Relaxed structures: CdZnW2O8

In CdZnW2O8, one W atom in 4 (6-fold site) was replaced by V or Nb. All runs used one cell of 24 atoms, in which the atoms and the lattice relaxed.

V substituting for W (6-fold site) in CdZnW2O8 (P2), 1 in 4, spin-polarized, relaxed in PBEsol (VASP):
24
Lattice="-4.8905 -4.7647 0 -5.0925 4.7957 0 -0.101 4.7802 -5.8021" pbc="T T T"
O -4.057 1.021 -5.169
O -1.033 3.723 -5.178
O -6.026 3.791 -5.169
O -4.16 5.853 -5.178
W -2.597 4.788 -4.77
V -7.588 4.803 -4.716
Zn -5.042 2.406 -4.031
Zn -5.143 7.186 -3.991
O -6.71 1.243 -3.68
O -8.342 3.642 -3.713
O -3.374 3.568 -3.68
O -6.834 5.965 -3.713
O -5.632 -1.21 -2.204
O -4.408 1.214 -2.158
O -9.342 1.256 -2.204
O -5.675 3.597 -2.158
Cd -2.567 2.352 -1.884
Cd -7.517 2.459 -1.884
W -5.058 -0.003 -0.984
W -5.026 4.814 -0.984
O -8.382 -0.934 -0.552
O -6.593 0.981 -0.552
O -3.444 -0.948 -0.539
O -1.548 0.963 -0.539

Nb substituting for W (6-fold site) in CdZnW2O8 (P2), 1 in 4, spin-polarized, relaxed in PBEsol (VASP):
24
Lattice="-4.9274 -4.81 0 -5.1275 4.8376 0 -0.1 4.8238 -5.8449" pbc="T T T"
O -4.139 1.058 -5.226
O -6.016 3.794 -5.226
O -1.051 3.769 -5.222
O -4.176 5.892 -5.222
W -2.614 4.831 -4.805
Nb -7.641 4.845 -4.742
Zn -5.078 2.426 -4.063
Zn -5.178 7.25 -4.018
O -6.752 1.234 -3.718
O -8.476 3.558 -3.682
O -3.403 3.618 -3.718
O -6.806 6.131 -3.682
O -5.676 -1.196 -2.182
O -9.406 1.237 -2.182
O -4.405 1.213 -2.196
O -5.75 3.639 -2.196
Cd -7.578 2.446 -1.896
Cd -2.577 2.405 -1.896
W -5.047 0.007 -1.003
W -5.108 4.845 -1.003
O -8.485 -0.954 -0.569
O -3.446 -0.944 -0.562
O -6.597 0.996 -0.569
O -1.582 0.957 -0.562
